Relaxed structures: Bi4TeSe3

Biaxial strain was applied to Bi4TeSe3 in the (0001) plane. Positive strain is tensile. Indices refer to the conventional cell of the ordered crystal (R-3m). The atoms and the rest of the lattice relaxed, so that the only stress is the imposed one.

Bi4TeSe3 (R-3m), -1% biaxial strain in the (0001) plane, relaxed in PBEsol (VASP):
{"group": "R-3m", "cell": {"a": 4.569, "c": 37.281}, "sites": [["Bi", "6c", 0, 0, 0.1191], ["Bi", "6c", 0, 0, 0.3736], ["Se", "3a", 0, 0, 0], ["Se", "6c", 0, 0, 0.2533], ["Te", "3b", 0, 0, 0.5]]}

Bi4TeSe3 (R-3m), +1% biaxial strain in the (0001) plane, relaxed in PBEsol (VASP):
{"group": "R-3m", "cell": {"a": 4.662, "c": 36.043}, "sites": [["Bi", "6c", 0, 0, 0.1188], ["Bi", "6c", 0, 0, 0.3736], ["Se", "3a", 0, 0, 0], ["Se", "6c", 0, 0, 0.2531], ["Te", "3b", 0, 0, 0.5]]}

Bi4TeSe3 (R-3m), +2% biaxial strain in the (0001) plane, relaxed in PBEsol (VASP):
{"group": "R-3m", "cell": {"a": 4.708, "c": 35.454}, "sites": [["Bi", "6c", 0, 0, 0.1187], ["Bi", "6c", 0, 0, 0.3735], ["Se", "3a", 0, 0, 0], ["Se", "6c", 0, 0, 0.253], ["Te", "3b", 0, 0, 0.5]]}

Bi4TeSe3 (R-3m), +2% biaxial strain in the (0001) plane, other dimensions held, relaxed in PBEsol (VASP):
{"group": "R-3m", "cell": {"a": 4.708, "c": 36.66}, "sites": [["Bi", "6c", 0, 0, 0.1189], ["Bi", "6c", 0, 0, 0.3736], ["Se", "3a", 0, 0, 0], ["Se", "6c", 0, 0, 0.253], ["Te", "3b", 0, 0, 0.5]]}
